Crystal record: MgIr2 (Fd-3m)

The starting structure is a calculated one from the Alexandria database (agm002375887).

Our DFT code relaxed the cell in r2SCAN, with our DFT code's soft PAW datasets, plane waves to 500 eV, Gaussian smearing of 0.1 eV. A copy was also relaxed with PBEsol (our DFT code).

Computing times, on virtual CPUs of a shared AMD EPYC server
Method | k-points | One run
r2SCAN (our DFT code) | 9×9×9 | 28 s on 1 CPU
PBEsol (our DFT code) | 9×9×9 | 12 s on 1 CPU
r2SCAN+SOC (our DFT code) | 9×9×9 | 50 s on 1 CPU
MS0 (VASP) | 9×9×9 | not given
HSE06 (our DFT code) | 7×7×7 | 52 s on 4 CPUs
HISS (our DFT code) | 7×7×7 | 74 s on 4 CPUs
One run is the wall time to compute the 6-atom cell from scratch, at fixed geometry with those k-points, plus any analysis of its bands, orbitals and charges, which differs between methods.

The plasma energy is the unscreened one, from the bands' slopes on the Fermi surface, which was sampled on a fine grid of its own, and not on the k-mesh. It is not the plasmon's energy, which is shifted by transitions between bands. Among metals that have been measured, Drude fits to optical data mostly come within 10% of such values for simple and noble metals. They are up to about 40% lower for transition metals and their compounds, and lower still for strongly correlated ones. Spin-orbit coupling can matter with Ir: in tests on metals with 5d elements, it lowered the plasma energy by 5% typically and 17% at most. The product ρλ of resistivity and mean free path follows from the Fermi surface alone, which was sampled on a fine grid of its own, and not on the k-mesh. It assumes one mean free path λ for all electrons, and gives neither ρ nor λ by itself. The smaller it is, the less resistivity a thin film's or wire's surfaces add. As a guide to real films it is rough: among metals that have been measured, fits to resistivity against thickness match it for some, and are larger for most, at times tenfold. Spin-orbit coupling can matter with Ir: in tests on W and Pt, it raised ρλ by 10 to 25%.

Cubic, Fd-3m (No. 227, origin choice 1), with a = 7.317 Å
Mg 8a (0, 0, 0)
Ir 16d (0.125, 0.125, 0.625)

At 0 K, PBEsol finds an imaginary vibration in a supercell of 48 atoms, which may only come from too few k-points.

Property | r2SCAN | PBEsol
Formation energy (eV/atom) | −0.213 | −0.126
Volume per atom (Å³) | 16.32 | 16.20
Drude plasma energy (mean over directions), in eV | 3.96 | 3.82
Resistivity times mean free path, ρλ (mean over directions), in 10⁻¹⁶ Ω m² | 11.3 | 11.2

It has no band gap in r2SCAN, and the states at the Fermi level are mainly Ir d. It has none in HSE06 or HISS either.